Relaxed structures: HfPd2Al

In HfPd2Al, every Pd atom was replaced by Ni, Cu or Au. Each began in the structure of HfPd2Al, and the atoms and the lattice relaxed within its symmetry.

HfNi2Al (Fm-3m), held on the lattice of HfPd2Al, spin-polarized, relaxed in PBEsol (VASP):
{"group": "Fm-3m", "cell": {"a": 6.348}, "sites": [["Al", "4a", 0, 0, 0], ["Hf", "4b", 0, 0, 0.5], ["Ni", "8c", 0.25, 0.25, 0.25]]}

HfNi2Al (Fm-3m), held on the lattice of HfPd2Al, spin-polarized, relaxed in LDA (GPAW):
{"group": "Fm-3m", "cell": {"a": 6.303}, "sites": [["Al", "4a", 0, 0, 0], ["Hf", "4b", 0, 0, 0.5], ["Ni", "8c", 0.25, 0.25, 0.25]]}
